Relaxed structures: LaSb2FeO6

In LaSb2FeO6, every Sb atom was replaced by As or Bi. Each began in the structure of LaSb2FeO6, and the atoms and the lattice relaxed within its symmetry.

LaAs2FeO6 (R3), held on the lattice of LaSb2FeO6, spin-polarized, relaxed in PBEsol (VASP) (doubtful):
{"group": "R3", "cell": {"a": 5.955, "c": 14.254}, "sites": [["As", "3a", 0, 0, 0.0318], ["As", "3a", 0, 0, 0.5291], ["Fe", "3a", 0, 0, 0.7208], ["La", "3a", 0, 0, 0.2451], ["O", "9b", 0.1036, 0.415, 0.2731], ["O", "9b", 0.1319, 0.7659, 0.7693]]}
